Crystal record: Co4Ni2Pd3 (Immm)

This crystal was built from Ir4Ni5 (I4/mmm) by replacing 60% of the Ni by Pd in an ordered pattern, then replacing Ir by Co.

r2SCAN: meta-GGA DFT, gave the structure
PBEsol: plane-wave DFT, relaxed for itself
MACE-MPA-0: machine-learned potential, relaxed for itself

Computing times, on virtual CPUs of a shared AMD EPYC server
Method | k-points | One run
r2SCAN | 10×10×10 | 2.9 min on 2 CPUs
PBEsol | 10×10×10 | 95 s on 2 CPUs
MACE-MPA-0 | n/a | under 1 s on 1 CPU
PBEsol+DMFT (w2dynamics) | 10×10×10 | not given
One run is the wall time to compute the 9-atom cell from scratch, at fixed geometry with those k-points, plus any analysis of its bands, orbitals and charges, which differs between methods. DMFT's k-points and times are for primitive cells, which can have fewer atoms, and one run covers its bands and all the iterations of its loop.

r2SCAN tends to overstate a metal's moments. The density of states is a broadened average over interpolated bands, and can be 20% or more from the value at the Fermi level itself. Bulk Co4Ni2Pd3 was computed with parallel spins. At its relaxed geometry under PBEsol, the lower of two antiparallel starts ends about 75 meV per magnetic atom higher, and no other order was tried.

{"space_group": "Immm (No. 71)", "abc_angstrom": [3.51, 7.862, 8.006], "angles": [90, 90, 90], "sites": [["Pd", "2a", 0, 0, 0], ["Ni", "4i", 0, 0, 0.3195], ["Pd", "4g", 0, 0.3333, 0], ["Co", "8l", 0, 0.3252, 0.3204]]}

At 0 K, MACE-MPA-0 finds no imaginary vibration in a supercell of 72 atoms. In r2SCAN it is unstable against its elements.

Property | r2SCAN | PBEsol | MACE-MPA-0
Formation energy (eV/atom) | 0.038 | 0.056 | 0.060
Spin moment per atom (μB) | 1.13 | 1.04 | n/a
Volume per atom (Å³) | 12.27 | 11.96 | 12.68
Bulk modulus (GPa) | n/a | n/a | 177
Density of states at E_F (states/eV per atom) | 0.68 | 0.82 | n/a

It has no band gap in r2SCAN, and the states at the Fermi level are mainly Co d and Ni d. Dynamical mean-field theory (PBEsol+DMFT in w2dynamics; U = 7.3 eV and J = 0.88 eV on Co d; U = 8.5 eV and J = 0.93 eV on Ni d; U = 5.1 eV and J = 0.7 eV on Pd d) describes the paramagnet at 600 K. Such results depend on U and J. The paramagnet is a metal whose quasiparticles are damped, so its mass enhancement is rough. It has a mass enhancement of 4.4 and unscreened d moments of up to 1.6 μB.